Relaxed structures: Ta2GaC

The crystal structure of Ta2GaC was changed from R3m to C2/m or P63/mmc. The composition was held, and the atoms and the lattice relaxed within each structure's symmetry.

Ta2GaC (R3m), relaxed in GAM (VASP):
{"group": "R3m", "cell": {"a": 3.05, "c": 20.889}, "sites": [["C", "3a", 0, 0, 0.3932], ["Ga", "3a", 0, 0, 0.5603], ["Ta", "3a", 0, 0, 0.7863], ["Ta", "3a", 0, 0, 0.9998]]}

Ta2GaC (R3m), relaxed in LAK (VASP):
{"group": "R3m", "cell": {"a": 3.112, "c": 20.837}, "sites": [["C", "3a", 0, 0, 0.3928], ["Ga", "3a", 0, 0, 0.5607], ["Ta", "3a", 0, 0, 0.787], ["Ta", "3a", 0, 0, 0.9991]]}

Ta2GaC (R-3m), relaxed in GAM (VASP):
{"group": "R-3m", "cell": {"a": 3.07, "c": 20.944}, "sites": [["C", "3b", 0, 0, 0.5], ["Ga", "3a", 0, 0, 0], ["Ta", "6c", 0, 0, 0.2246]]}

Ta2GaC (R-3m), relaxed in LAK (VASP):
{"group": "R-3m", "cell": {"a": 3.141, "c": 20.812}, "sites": [["C", "3b", 0, 0, 0.5], ["Ga", "3a", 0, 0, 0], ["Ta", "6c", 0, 0, 0.2251]]}
